Computed properties of AuBiW2O8 (I-4)

This crystal was modelled from AgBiW2O8 (I-4) by replacing Ag by Au.

Our DFT code relaxed the cell in r2SCAN, with our DFT code's soft PAW datasets, plane waves to 500 eV, Gaussian smearing of 0.02 eV. That geometry also served for the hybrid HSE06 (our DFT code). A copy was also relaxed with PBEsol (our DFT code).

Computing times, on virtual CPUs of a shared AMD EPYC server
Method | k-points | One run
r2SCAN (our DFT code) | 6×6×6 | 74 s on 1 CPU
PBEsol (our DFT code) | 6×6×6 | 41 s on 1 CPU
SCAN (VASP) | 6×6×6 | not given
TASK (VASP) | 6×6×6 | not given
HSE06 (our DFT code) | 4×4×4 | 71 s on 2 CPUs
DD-r2SCANH+SOC (our DFT code) | 4×4×4 | 3 min on 8 CPUs
One run is the wall time to compute the 12-atom cell from scratch, at fixed geometry with those k-points, plus any analysis of its bands, orbitals and charges, which differs between methods. One run of DD-r2SCANH+SOC (our DFT code) leaves out the run for its permittivity.

A machine-learned potential finds that this structure, once disturbed, distorts and gains at least 61 meV per atom. Spin-orbit coupling is left out of the properties listed below, though the crystal holds Bi and W.

The crystal is tetragonal (I-4). Its primitive cell in extended XYZ format, in Å:
12
Lattice="-2.6672 2.6672 5.7408 2.6672 -2.6672 5.7408 2.6672 2.6672 -5.7408" pbc="T T T"
O 1.26 -0.763 4.719
O 1.904 1.407 1.022
O 1.407 3.43 -1.022
O 0.763 1.26 6.763
O 1.259 1.816 3.821
O -0.852 1.408 1.92
O -1.259 3.519 3.821
O 0.852 3.926 1.92
Au 0 0 0
W 0 0 5.741
W 0 2.667 2.87
Bi 2.667 0 2.87

At 0 K, r2SCAN finds no imaginary vibration at the zone centre, though the machine-learned potential MACE-MPA-0 finds it unstable, with imaginary vibration at the zone centre (down to 45i cm⁻¹).

Property | r2SCAN | HSE06 | PBEsol
Band gap (eV) | 2.07 | 3.21 | 1.59
Formation energy (eV/atom) | −1.715 | n/a | −1.598
Volume per atom (Å³) | 13.61 | n/a | 13.34
Mean static permittivity | 47.5 | n/a | 31.0
Bulk modulus (GPa) | n/a | n/a | 91

In r2SCAN the gap is nearly direct; the valence edge is mainly Au d and O p; the conduction edge is mainly Au s and W d.